Computed properties of MgCd2HgSe4 (Amm2)

This crystal was built from MgCd2HgTe4 (Amm2; itself made from HgTe by substitution) by replacing Te by Se.

How was it computed?
The geometry is from PBE (VASP, 450 eV cutoff) under symmetry constraints. Values from the machine-learned potential PET-MAD-S 1.6 follow a separate relaxation.

Computing times, on virtual CPUs of a shared server
Method | k-points | One run
PBE (VASP) | 6×4×4 | 1.9 min on 1 CPU
PET-MAD-S 1.6 | n/a | under 1 s on 1 CPU
One run is the wall time to compute the 8-atom cell from scratch, at fixed geometry with those k-points, plus any analysis of its bands, orbitals and charges, which differs between methods.

Spin-orbit coupling is left out of the properties listed below, though the crystal holds Hg.

What does the calculation predict?
Band gap (eV): PBE gives 0.32
Formation energy (eV/atom): PBE gives −0.668, PET-MAD-S 1.6 gives −0.809
Volume per atom (Å³): PBE gives 29.30, PET-MAD-S 1.6 gives 28.42
Bulk modulus (GPa): PBE gives 44, PET-MAD-S 1.6 gives 47
Harmonic-mean electron mass (m_e): PBE gives 0.042
Harmonic-mean hole mass (m_e): PBE gives 0.13
Shear modulus (GPa): PBE gives 15, PET-MAD-S 1.6 gives 15
Highest TO phonon at Γ (cm⁻¹): PBE gives 263, PET-MAD-S 1.6 gives 280

In PBE the gap is direct; the valence edge is mainly Se p; the conduction edge is mainly Se s, Hg s and Cd s.

What is known of its stability?
At 0 K, PBE finds no imaginary vibration at the zone centre.

Where are the atoms?
The crystal is orthorhombic (Amm2). Its primitive cell in fractional coordinates:
a, b, c = 4.37, 7.544, 7.544 Å; α, β, γ = 70.49°, 90°, 90°
Mg 0.5 0.4981 0.4981
Cd 0 0.4969 0.0026
Cd 0 0.0026 0.4969
Se 0.5 0.8655 0.3813
Se 0 0.8734 0.8734
Se 0 0.3808 0.3808
Se 0.5 0.3813 0.8655
Hg 0.5 0.0013 0.0013

Mg has 4 Se at 2.61 to 2.62 Å; Cd has 4 Se at 2.68 to 2.69 Å; Hg has 4 Se at 2.69 to 2.70 Å.